CuNCO (Pm)

This crystal was built from AgNCO (Cmcm) by rearranging the C and O atoms into a pattern of space group Amm2, then replacing Ag by Cu.

Method
VASP relaxed the cell in rev-vdW-DF2, with PBE PAW potentials (C, N, O, Cu), a 520 eV cutoff, Gaussian smearing of 0.02 eV. That geometry also served for G0W0@HSE06 (VASP) and the hybrid r2SCAN50 (VASP).

Computing times, on virtual CPUs of a shared Intel Xeon server
Method | k-points | One run
rev-vdW-DF2 (VASP) | 8×4×5 | 2 min on 1 CPU
r2SCAN50 (VASP) | 5×3×3 | 3.7 min on 8 CPUs
HSE06 (VASP) | 5×3×3 | 2.7 min on 8 CPUs
G0W0@HSE06 (VASP) | 4×2×2 | 17 min on 16 CPUs
evGW0@r2SCAN (VASP) | 4×2×2 | 12 min on 16 CPUs
RPA@r2SCAN (VASP) | n/a | 45 min on 16 CPUs
One run is the wall time to compute the 8-atom cell from scratch, at fixed geometry with those k-points, plus any analysis of its bands, orbitals and charges, which differs between methods. The RPA's time for a cell covers about twenty starts of its program, on the primitive cell and several k-meshes, which count as one run.

The G0W0@HSE06 gap is rough, as its basis and k-mesh aren't fully converged. The r2SCAN50 k-mesh misses a band edge, which was reached by a step of 0.26 eV along the rev-vdW-DF2 bands. The formation energy's elemental references include diamond-cubic C. Optical values are for the mean permittivity over polarisations, from direct transitions, broadened by 0.1 eV or more, and lack excitons, local fields and phonons. They have a k-mesh of their own (16×8×10), which can leave them a few per cent off. For G0W0@HSE06 and r2SCAN50 they come from the transitions of rev-vdW-DF2, all moved by the difference between the direct gaps, which can jump by a few tenths of an eV where that gap changes its k-point or its bands. The onset of absorption is not the band gap. In tests on known crystals, it was typically 23% too low in PBEsol and 8% too low in r2SCAN. r2SCAN50 is a global hybrid on r2SCAN. r2SCAN50 typically makes a semiconductor's gap 2.2 eV too wide.

Structure
The crystal is monoclinic (Pm). Its primitive cell in extended XYZ format, in Å:
8
Lattice="-3.1783 0.1906 0 0 0 5.3597 1.306 5.228 0" pbc="T T T"
C -0.172 1.738 1.34
C -1.995 1.102 4.02
O -1.222 3.411 4.02
O 0.111 4.185 1.34
N -0.025 2.916 1.34
N -1.71 2.288 4.02
Cu -0.302 0.308 5.277
Cu -0.302 0.308 2.763

Properties
Band gap (eV): rev-vdW-DF2 gives 1.03, G0W0@HSE06 gives 2.51, r2SCAN50 gives 5.31
Formation energy (eV/atom): rev-vdW-DF2 gives 0.332
Volume per atom (Å³): rev-vdW-DF2 gives 11.30
Onset of strong absorption (10 per μm), in eV: rev-vdW-DF2 gives 1.97, G0W0@HSE06 gives 2.89, r2SCAN50 gives 5.63

In rev-vdW-DF2 the gap is indirect; the valence edge is mainly Cu d and O p. The self-consistent evGW0@r2SCAN in the program VASP gives a band gap of 2.05 eV.

Stability
At 0 K, rev-vdW-DF2 finds no imaginary vibration at the zone centre. In rev-vdW-DF2 it is unstable against its elements. The RPA's numerical error is about 5 meV per atom in a crystal with a clear gap and 15 in one without, or at times three times that, so it doesn't resolve smaller differences. In RPA@r2SCAN (VASP), at the rev-vdW-DF2 geometry and so with some strain energy, this crystal's formation energy from the elements is 0.492 eV/atom.